Relaxed structures: InGaO3

One point defect at a time was put into InGaO3: Ga vacancy; In-on-Ga antisite. The perfect cell has 40 atoms. Its lattice was held, and the atoms relaxed.

A neutral Ga vacancy in InGaO3 (R3c), 40-atom cell, spin-polarized, relaxed in PBE (VASP):
{"group": "R3", "cell": {"a": 10.66, "c": 14.045}, "sites": [["Ga", "3a", 0, 0, 0.6433], ["Ga", "9b", 0.0009, 0.5035, 0.1463], ["Ga", "9b", 0.0068, 0.5074, 0.641], ["In", "3a", 0, 0, 0.345], ["In", "3a", 0, 0, 0.8608], ["In", "9b", 0.0043, 0.4999, 0.3635], ["In", "9b", 0.0046, 0.4978, 0.8627], ["O", "9b", 0.0201, 0.35, 0.0873], ["O", "9b", 0.025, 0.679, 0.5764], ["O", "9b", 0.0257, 0.1752, 0.5818], ["O", "9b", 0.0342, 0.8301, 0.0756], ["O", "9b", 0.1511, 0.6736, 0.0802], ["O", "9b", 0.1553, 0.4759, 0.585], ["O", "9b", 0.1574, 0.1385, 0.7477], ["O", "9b", 0.1726, 0.0228, 0.2545]]}

A neutral In-on-Ga antisite in InGaO3 (R3c), 40-atom cell, relaxed in PBE (VASP):
{"group": "R3", "cell": {"a": 10.66, "c": 14.045}, "sites": [["Ga", "3a", 0, 0, 0.646], ["Ga", "9b", 0.001, 0.5019, 0.6449], ["Ga", "9b", 0.1667, 0.8325, 0.4778], ["In", "3a", 0, 0, 0.1439], ["In", "3a", 0, 0, 0.3649], ["In", "3a", 0, 0, 0.8625], ["In", "9b", 0.0039, 0.5015, 0.3611], ["In", "9b", 0.1689, 0.3384, 0.196], ["O", "9b", 0.0245, 0.3493, 0.0831], ["O", "9b", 0.0262, 0.6757, 0.5786], ["O", "9b", 0.0282, 0.1746, 0.5809], ["O", "9b", 0.0293, 0.8396, 0.0769], ["O", "9b", 0.1494, 0.6733, 0.0811], ["O", "9b", 0.1503, 0.4738, 0.5819], ["O", "9b", 0.1571, 0.138, 0.747], ["O", "9b", 0.1618, 0.0151, 0.2517]]}
